Relaxed structures: NiZn

In NiZn, a fraction x of the Zn atoms was replaced by Pt. Every composition used one cell of 6 atoms with 3 of these sites, and the atoms and the lattice relaxed.

NiZn (C2/m), relaxed in PBE (VASP):
{"group": "C2/m", "cell": {"a": 3.839, "b": 3.834, "c": 3.288, "beta": 90.06}, "sites": [["Ni", "2a", 0, 0, 0], ["Zn", "2d", 0, 0.5, 0.5]]}

NiPt (C2/m), spin-polarized, relaxed in PBE (VASP):
{"group": "C2/m", "cell": {"a": 3.843, "b": 3.845, "c": 3.626, "beta": 90.02}, "sites": [["Ni", "2a", 0, 0, 0], ["Pt", "2d", 0, 0.5, 0.5]]}
